Relaxed structures: LuAlHfO5

Hydrostatic pressure was applied to LuAlHfO5. The atoms and the lattice relaxed at each pressure.

LuAlHfO5 (Amm2), unstable to distortion according to a learned potential, relaxed in PBEsol (VASP):
{"group": "Amm2", "cell": {"a": 10.409, "b": 3.844, "c": 10.32}, "sites": [["Al", "4c", 0.3115, 0, 0.3628], ["Hf", "2a", 0, 0, 0.3156], ["Hf", "2b", 0.5, 0, 0.6814], ["Lu", "4c", 0.1962, 0, 0.6376], ["O", "2a", 0, 0, 0.7424], ["O", "2b", 0.5, 0, 0.254], ["O", "4c", 0.1395, 0, 0.4446], ["O", "4c", 0.1871, 0, 0.2144], ["O", "4c", 0.3345, 0, 0.8127], ["O", "4c", 0.3732, 0, 0.5312]]}

LuAlHfO5 (Amm2), unstable to distortion according to a learned potential, relaxed in optB88-vdW (SIESTA):
{"group": "Amm2", "cell": {"a": 10.553, "b": 3.874, "c": 10.462}, "sites": [["Al", "4c", 0.3123, 0, 0.3629], ["Hf", "2a", 0, 0, 0.3178], ["Hf", "2b", 0.5, 0, 0.6794], ["Lu", "4c", 0.1956, 0, 0.6374], ["O", "2a", 0, 0, 0.7429], ["O", "2b", 0.5, 0, 0.2527], ["O", "4c", 0.139, 0, 0.4455], ["O", "4c", 0.187, 0, 0.2144], ["O", "4c", 0.3347, 0, 0.8118], ["O", "4c", 0.3727, 0, 0.5316]]}

LuAlHfO5 (Amm2), at 2 GPa, relaxed in r2SCAN (VASP):
{"group": "Amm2", "cell": {"a": 10.39, "b": 3.835, "c": 10.296}, "sites": [["Al", "4c", 0.3121, 0, 0.3628], ["Hf", "2a", 0, 0, 0.316], ["Hf", "2b", 0.5, 0, 0.6812], ["Lu", "4c", 0.1962, 0, 0.6373], ["O", "2a", 0, 0, 0.7422], ["O", "2b", 0.5, 0, 0.2539], ["O", "4c", 0.1397, 0, 0.4441], ["O", "4c", 0.1884, 0, 0.2149], ["O", "4c", 0.3347, 0, 0.8138], ["O", "4c", 0.3734, 0, 0.5304]]}

LuAlHfO5 (Amm2), at 2 GPa, relaxed in PBEsol (VASP):
{"group": "Amm2", "cell": {"a": 10.362, "b": 3.829, "c": 10.284}, "sites": [["Al", "4c", 0.3121, 0, 0.3627], ["Hf", "2a", 0, 0, 0.315], ["Hf", "2b", 0.5, 0, 0.682], ["Lu", "4c", 0.1962, 0, 0.6371], ["O", "2a", 0, 0, 0.7413], ["O", "2b", 0.5, 0, 0.2556], ["O", "4c", 0.1395, 0, 0.4443], ["O", "4c", 0.1878, 0, 0.2141], ["O", "4c", 0.3344, 0, 0.8135], ["O", "4c", 0.3737, 0, 0.5312]]}

LuAlHfO5 (Amm2), at 2 GPa, relaxed in optB88-vdW (SIESTA):
{"group": "Amm2", "cell": {"a": 10.502, "b": 3.858, "c": 10.422}, "sites": [["Al", "4c", 0.313, 0, 0.3628], ["Hf", "2a", 0, 0, 0.3171], ["Hf", "2b", 0.5, 0, 0.6801], ["Lu", "4c", 0.1957, 0, 0.6369], ["O", "2a", 0, 0, 0.7417], ["O", "2b", 0.5, 0, 0.2544], ["O", "4c", 0.139, 0, 0.4451], ["O", "4c", 0.1877, 0, 0.2141], ["O", "4c", 0.3346, 0, 0.8127], ["O", "4c", 0.3732, 0, 0.5316]]}

LuAlHfO5 (Amm2), at 4 GPa, relaxed in r2SCAN (VASP):
{"group": "Amm2", "cell": {"a": 10.345, "b": 3.821, "c": 10.263}, "sites": [["Al", "4c", 0.3127, 0, 0.3626], ["Hf", "2a", 0, 0, 0.3154], ["Hf", "2b", 0.5, 0, 0.6818], ["Lu", "4c", 0.1963, 0, 0.6369], ["O", "2a", 0, 0, 0.7412], ["O", "2b", 0.5, 0, 0.2554], ["O", "4c", 0.1397, 0, 0.4438], ["O", "4c", 0.1891, 0, 0.2147], ["O", "4c", 0.3346, 0, 0.8145], ["O", "4c", 0.3739, 0, 0.5305]]}

LuAlHfO5 (Amm2), at 4 GPa, relaxed in PBEsol (VASP):
{"group": "Amm2", "cell": {"a": 10.318, "b": 3.813, "c": 10.251}, "sites": [["Al", "4c", 0.3127, 0, 0.3627], ["Hf", "2a", 0, 0, 0.3143], ["Hf", "2b", 0.5, 0, 0.6826], ["Lu", "4c", 0.1962, 0, 0.6367], ["O", "2a", 0, 0, 0.7402], ["O", "2b", 0.5, 0, 0.257], ["O", "4c", 0.1395, 0, 0.4441], ["O", "4c", 0.1884, 0, 0.214], ["O", "4c", 0.3343, 0, 0.8143], ["O", "4c", 0.3741, 0, 0.5312]]}

LuAlHfO5 (Amm2), at 4 GPa, relaxed in optB88-vdW (SIESTA):
{"group": "Amm2", "cell": {"a": 10.454, "b": 3.842, "c": 10.385}, "sites": [["Al", "4c", 0.3136, 0, 0.3628], ["Hf", "2a", 0, 0, 0.3165], ["Hf", "2b", 0.5, 0, 0.6808], ["Lu", "4c", 0.1957, 0, 0.6365], ["O", "2a", 0, 0, 0.7406], ["O", "2b", 0.5, 0, 0.2559], ["O", "4c", 0.139, 0, 0.4448], ["O", "4c", 0.1885, 0, 0.2139], ["O", "4c", 0.3345, 0, 0.8135], ["O", "4c", 0.3736, 0, 0.5316]]}

LuAlHfO5 (Amm2), at 6 GPa, relaxed in r2SCAN (VASP):
{"group": "Amm2", "cell": {"a": 10.304, "b": 3.807, "c": 10.232}, "sites": [["Al", "4c", 0.3133, 0, 0.3625], ["Hf", "2a", 0, 0, 0.3148], ["Hf", "2b", 0.5, 0, 0.6823], ["Lu", "4c", 0.1963, 0, 0.6366], ["O", "2a", 0, 0, 0.7403], ["O", "2b", 0.5, 0, 0.2567], ["O", "4c", 0.1397, 0, 0.4436], ["O", "4c", 0.1897, 0, 0.2145], ["O", "4c", 0.3345, 0, 0.8152], ["O", "4c", 0.3743, 0, 0.5305]]}

LuAlHfO5 (Amm2), at 6 GPa, relaxed in PBEsol (VASP):
{"group": "Amm2", "cell": {"a": 10.276, "b": 3.799, "c": 10.22}, "sites": [["Al", "4c", 0.3132, 0, 0.3626], ["Hf", "2a", 0, 0, 0.3137], ["Hf", "2b", 0.5, 0, 0.6832], ["Lu", "4c", 0.1962, 0, 0.6363], ["O", "2a", 0, 0, 0.7392], ["O", "2b", 0.5, 0, 0.2584], ["O", "4c", 0.1395, 0, 0.4438], ["O", "4c", 0.189, 0, 0.2138], ["O", "4c", 0.3341, 0, 0.815], ["O", "4c", 0.3745, 0, 0.5312]]}

LuAlHfO5 (Amm2), at 6 GPa, relaxed in optB88-vdW (SIESTA):
{"group": "Amm2", "cell": {"a": 10.409, "b": 3.826, "c": 10.352}, "sites": [["Al", "4c", 0.314, 0, 0.3628], ["Hf", "2a", 0, 0, 0.3158], ["Hf", "2b", 0.5, 0, 0.6813], ["Lu", "4c", 0.1958, 0, 0.636], ["O", "2a", 0, 0, 0.7395], ["O", "2b", 0.5, 0, 0.2573], ["O", "4c", 0.139, 0, 0.4446], ["O", "4c", 0.189, 0, 0.2137], ["O", "4c", 0.3343, 0, 0.8143], ["O", "4c", 0.374, 0, 0.5316]]}
